Au2CdSiS3Se (Cm)

Au2CdSiS3Se was built from Ag2HgSiS3Se (Cm) by replacing Ag by Au, then replacing Hg by Cd.

How was it computed?
VASP relaxed the cell in r2SCAN, with PBE PAW potentials (Si, S, Se, Cd, Au), a 450 eV cutoff, Gaussian smearing of 0.02 eV. That geometry also served for G0W0@HSE06 (VASP). A copy was also relaxed with PBEsol (VASP).

Computing times, on virtual CPUs of a shared Intel Xeon server
Method | k-points | One run
r2SCAN (VASP) | 5×5×5 | 4.8 min on 2 CPUs
PBEsol (VASP) | 5×5×5 | 90 s on 1 CPU
mBJ (VASP) | 5×5×5 | 3.9 min on 1 CPU
MVS (VASP) | 5×5×5 | 3.6 min on 1 CPU
HSE06 (VASP) | 2×2×2 | 3.5 min on 1 CPU
r2SCANh (VASP) | 3×3×3 | 2.1 min on 8 CPUs
G0W0@HSE06 (VASP) | 2×2×2 | 13 min on 16 CPUs
evGW0@r2SCAN (VASP) | 2×2×2 | 15 min on 16 CPUs
One run is the wall time to compute the 8-atom cell from scratch, at fixed geometry with those k-points, plus any analysis of its bands, orbitals and charges, which differs between methods. Semilocal runs correct the energies, forces and stresses of HSE06 (VASP) for a coarse k-mesh, and a single run's time leaves them out.

The G0W0@HSE06 gap is rough, as its basis and k-mesh aren't fully converged. The formation energy's elemental references include the S8 molecule. Optical values are for the mean permittivity over polarisations, from direct transitions, broadened by 0.1 eV or more, and lack excitons, local fields and phonons. They have a k-mesh of their own (8×8×8), which can leave them a few per cent off. For G0W0@HSE06 they come from the transitions of r2SCAN, all moved by the difference between the direct gaps, which can jump by a few tenths of an eV where that gap changes its k-point or its bands. The onset of absorption is not the band gap. In tests on known crystals, it was typically 23% too low in PBEsol and 8% too low in r2SCAN.

Where are the atoms?
data_Au2CdSiS3Se
_symmetry_space_group_name_H-M 'Cm'
_symmetry_Int_Tables_number 8
_cell_length_a 8.182
_cell_length_b 7.918
_cell_length_c 6.986
_cell_angle_alpha 90
_cell_angle_beta 125.27
_cell_angle_gamma 90
loop_
_atom_site_label
_atom_site_fract_x
_atom_site_fract_y
_atom_site_fract_z
Si1 0.5266 0 0.4915
S1 0.8514 0 0.6878
S2 0.3819 0.2177 0.2746
Se1 0.4478 0 0.7554
Au1 0.4178 0.304 0.9831
Cd1 0.0582 0 0.4779

What does the calculation predict?
Method | Band gap (eV) | Formation energy (eV/atom) | Volume per atom (Å³) | Onset of strong absorption (10 per μm), in eV
r2SCAN | 1.10 | −0.386 | 23.09 | 2.66
G0W0@HSE06 | 1.94 | n/a | n/a | 3.32
PBEsol | 0.55 | −0.295 | 21.72 | 2.01

In r2SCAN the gap is indirect; the valence edge is mainly Au d, Se p and S p. The self-consistent evGW0@r2SCAN in the program VASP gives a band gap of 1.79 eV. The machine-learned potential PET-OMat-S disagrees on the volume per atom, giving 24.99 Å³.

What is known of its stability?
At 0 K, PBEsol finds no imaginary vibration at the zone centre.